Relaxed structures: SnO2

The outermost plane of O on both faces of a (100) film of SnO2 was replaced by S or Se. The film has 15 atoms in its cell. They relaxed, at the in-plane lattice that an earlier step gave it.

A (100) film of SnO2, about 12 Å thick, relaxed in PBEsol (VASP):
15
Lattice="4.7617 0 0 0 3.2059 0 0 0 24.3685" pbc="T T F"
O 3.049 0 6.317
Sn 2.44 1.603 7.365
O 1.31 0 8.208
O 3.772 1.603 8.905
Sn 4.76 0 9.785
O 0.949 1.603 10.688
O 3.327 0 11.279
Sn 2.381 1.603 12.184
O 1.434 0 13.09
O 3.813 1.603 13.681
Sn 0.001 0 14.583
O 0.989 1.603 15.464
O 3.451 0 16.161
Sn 2.322 1.603 17.003
O 1.713 0 18.052

A (100) film of SnO2, about 12 Å thick, with S for the outermost O, relaxed in PBEsol (VASP):
15
Lattice="4.7617 0 0 0 3.2059 0 0 0 24.6649" pbc="T T F"
S 3.129 0 5.895
Sn 2.418 1.603 7.5
O 1.364 0 8.378
O 3.791 1.603 9.029
Sn 0 0 9.932
O 0.947 1.603 10.835
O 3.325 0 11.421
Sn 2.381 1.603 12.332
O 1.437 0 13.243
O 3.815 1.603 13.83
Sn 0 0 14.733
O 0.971 1.603 15.636
O 3.398 0 16.287
Sn 2.344 1.603 17.165
S 1.633 0 18.77

A (100) film of SnO2, about 12 Å thick, with Se for the outermost O, relaxed in PBEsol (VASP):
15
Lattice="4.7617 0 0 0 3.2059 0 0 0 24.6649" pbc="T T F"
Se 3.164 0 5.675
Sn 2.407 1.603 7.491
O 1.359 0 8.323
O 3.797 1.603 8.987
Sn 0.001 0 9.924
O 0.973 1.603 10.792
O 3.341 0 11.424
Sn 2.381 1.603 12.332
O 1.421 0 13.241
O 3.788 1.603 13.873
Sn 4.76 0 14.741
O 0.965 1.603 15.678
O 3.403 0 16.342
Sn 2.355 1.603 17.174
Se 1.598 0 18.99
